Trigonal HgInAsSe from first principles

The starting structure is a calculated one, made by putting other elements into a structure from the Materials Project or the Crystallography Open Database and relaxing it with the learned potential PET-OMat.

Method
We optimised the atoms and lattice with plane-wave PBEsol in VASP, keeping the symmetry. We then ran the hybrid HSE06 (VASP) on the result. For comparison we relaxed it with the machine-learned potential PET-OMat-S and r2SCAN (VASP).

Computing times, on virtual CPUs of a shared AMD EPYC server
Method | k-points | One run
PBEsol (VASP) | 8×8×8 | 47 s on 1 CPU
r2SCAN (VASP) | 8×8×8 | 2.6 min on 1 CPU
HSE06 (VASP) | 4×4×4 | 2.6 min on 8 CPUs
PET-OMat-S | n/a | under 1 s on 1 CPU
One run is the wall time to compute the 4-atom cell from scratch, at fixed geometry with those k-points, plus any analysis of its bands, orbitals and charges, which differs between methods.

Spin-orbit coupling is left out of the properties listed below, though the crystal holds Hg. Optical values are for the mean permittivity over polarisations, from direct transitions, broadened by 0.1 eV or more, and lack excitons, local fields and phonons. They have a k-mesh of their own (16×16×16), which can leave them a few per cent off. In tests on known crystals, the index and extinction at 193 nm were typically 0.1 off, and at times 0.6.

Structure
The crystal is trigonal (R3m). Its primitive cell in extended XYZ format, in Å:
4
Lattice="-3.7421 -2.1605 0 3.7421 -2.1605 0 1.2474 2.1605 7.0767" pbc="T T T"
As 1.247 -2.161 4.504
Se -1.247 -2.161 1.049
In 2.495 0 3.681
Hg 0 0 0.006

In has 3 As at 2.63 and 1 Se at 2.63 Å; Hg has 1 As at 2.58 and 3 Se at 2.70 Å.

Stability
At 0 K, PBEsol finds no imaginary vibration at the zone centre.

Properties
Property | PBEsol | HSE06 | PET-OMat-S | r2SCAN
Band gap (eV) | 0.00 | 0.22 | n/a | 0.00
Formation energy (eV/atom) | −0.218 | n/a | −0.235 | −0.342
Volume per atom (Å³) | 28.61 | n/a | 30.25 | 29.07
Reflectance at 589 nm (%) | 39.3 | n/a | n/a | 37.5
Refractive index at 589 nm | 3.40 | n/a | n/a | 3.74
Extinction coefficient at 193 nm | 2.08 | n/a | n/a | 1.87
Bulk modulus (GPa) | 53 | n/a | 43 | n/a
Shear modulus (GPa) | 20 | n/a | 19 | n/a
Debye temperature from elasticity (K) | 188 | n/a | 185 | n/a

It has no band gap in PBEsol.